Relaxed structures: InBO3

In InBO3, a fraction x of the In atoms was replaced by Al. Every composition used one cell of 10 atoms with 2 of these sites, and the atoms and the lattice relaxed.

InBO3 (R-3c), relaxed in AM05 (VASP):
{"group": "R-3c", "cell": {"a": 4.858, "c": 15.514}, "sites": [["B", "6a", 0, 0, 0.25], ["In", "6b", 0, 0, 0], ["O", "18e", 0, 0.2846, 0.75]]}

InBO3 (R-3c), relaxed in LAK (VASP):
{"group": "R-3c", "cell": {"a": 4.877, "c": 15.636}, "sites": [["B", "6a", 0, 0, 0.25], ["In", "6b", 0, 0, 0], ["O", "18e", 0, 0.2832, 0.75]]}

AlInB2O6 (R-3), relaxed in AM05 (VASP):
{"group": "R-3", "cell": {"a": 4.663, "c": 14.635}, "sites": [["Al", "3b", 0, 0, 0.5], ["B", "6c", 0, 0, 0.242], ["In", "3a", 0, 0, 0], ["O", "18f", 0.0231, 0.3867, 0.9103]]}

AlInB2O6 (R-3), relaxed in LAK (VASP):
{"group": "R-3", "cell": {"a": 4.67, "c": 14.752}, "sites": [["Al", "3b", 0, 0, 0.5], ["B", "6c", 0, 0, 0.2418], ["In", "3a", 0, 0, 0], ["O", "18f", 0.0233, 0.635, 0.91]]}

AlBO3 (R-3c), relaxed in LAK (VASP):
{"group": "R-3c", "cell": {"a": 4.479, "c": 13.826}, "sites": [["Al", "6b", 0, 0, 0], ["B", "6a", 0, 0, 0.25], ["O", "18e", 0, 0.3084, 0.75]]}
